Relaxed structures: Cd4SSe2Te

In Cd4SSe2Te, every Cd atom was replaced by Zn, Hg or Pb. Each began in the structure of Cd4SSe2Te, and the atoms and the lattice relaxed within its symmetry.

Cd4SSe2Te (P-4m2), relaxed in PBEsol (VASP):
{"group": "P-4m2", "cell": {"a": 4.347, "c": 12.158}, "sites": [["Cd", "2g", 0, 0.5, 0.3895], ["Cd", "2g", 0, 0.5, 0.8578], ["S", "1d", 0, 0, 0.5], ["Se", "2f", 0.5, 0.5, 0.2661], ["Te", "1a", 0, 0, 0]]}

Zn4SSe2Te (P-4m2), relaxed in PBEsol (VASP):
{"group": "P-4m2", "cell": {"a": 4.027, "c": 11.286}, "sites": [["S", "1d", 0, 0, 0.5], ["Se", "2f", 0.5, 0.5, 0.2667], ["Te", "1a", 0, 0, 0], ["Zn", "2g", 0, 0.5, 0.3902], ["Zn", "2g", 0, 0.5, 0.8568]]}

Hg4SSe2Te (P-4m2), relaxed in PBEsol (VASP):
{"group": "P-4m2", "cell": {"a": 4.381, "c": 12.268}, "sites": [["Hg", "2g", 0, 0.5, 0.3891], ["Hg", "2g", 0, 0.5, 0.8591], ["S", "1d", 0, 0, 0.5], ["Se", "2f", 0.5, 0.5, 0.2652], ["Te", "1a", 0, 0, 0]]}

Hg4SSe2Te (P-4m2), held on the lattice of Cd4SSe2Te, relaxed in PBEsol (VASP):
{"group": "P-4m2", "cell": {"a": 4.347, "c": 12.158}, "sites": [["Hg", "2g", 0, 0.5, 0.3893], ["Hg", "2g", 0, 0.5, 0.8589], ["S", "1d", 0, 0, 0.5], ["Se", "2f", 0.5, 0.5, 0.2653], ["Te", "1a", 0, 0, 0]]}
